Cubic CaLaTi2O6 from first principles

CaLaTi2O6 was built from BaLaRu2O6 (Fm-3m; itself made from BaLaFe2O6 by substitution) by replacing Ba by Ca, then replacing Ru by Ti.

How was it computed?
The DFT code relaxed the cell in PBE, with the DFT code's soft PAW datasets, plane waves to 420 eV, Gaussian smearing of 0.1 eV. A copy was also relaxed with the machine-learned potential MACE-MPA-0 and r2SCAN.

Computing times, on virtual CPUs of a shared Intel Xeon (Granite Rapids) server
Method | k-points | One run
PBE | 8×8×8 | 9.6 s on 1 CPU
r2SCAN | 8×8×8 | 21 s on 1 CPU
MACE-MPA-0 | n/a | under 1 s on 1 CPU
One run is the wall time to compute the 10-atom cell from scratch, at fixed geometry with those k-points, plus any analysis of its bands, orbitals and charges, which differs between methods.

A machine-learned potential finds that this structure, once disturbed, distorts and gains at least 51 meV per atom. The density of states is a broadened average over interpolated bands, and can be 20% or more from the value at the Fermi level itself.

What does the calculation predict?
Property | PBE | MACE-MPA-0 | r2SCAN
Formation energy (eV/atom) | −3.155 | −3.312 | −3.466
Volume per atom (Å³) | 12.05 | 12.09 | 11.82
Bulk modulus (GPa) | 181 | 198 | n/a
Density of states at E_F (states/eV per atom) | 0.27 | n/a | 0.26
Shear modulus (GPa) | 92 | 94 | n/a
Debye temperature from elasticity (K) | 614 | 623 | n/a

It has no band gap in PBE, and the states at the Fermi level are mainly Ti d.

What is known of its stability?
At 0 K, PBE finds it unstable, with imaginary vibration at the zone centre (down to 187i cm⁻¹).

Where are the atoms?
The crystal is cubic (Fm-3m). Its primitive cell in extended XYZ format, in Å:
10
Lattice="0 3.92 3.92 3.92 0 3.92 3.92 3.92 0" pbc="T T T"
O 1.96 1.96 0
O 1.96 1.96 3.92
O 1.96 0 1.96
O 1.96 3.92 1.96
O 0 1.96 1.96
O 3.92 1.96 1.96
Ti 5.88 5.88 5.88
Ti 1.96 1.96 1.96
Ca 3.92 3.92 3.92
La 0 0 0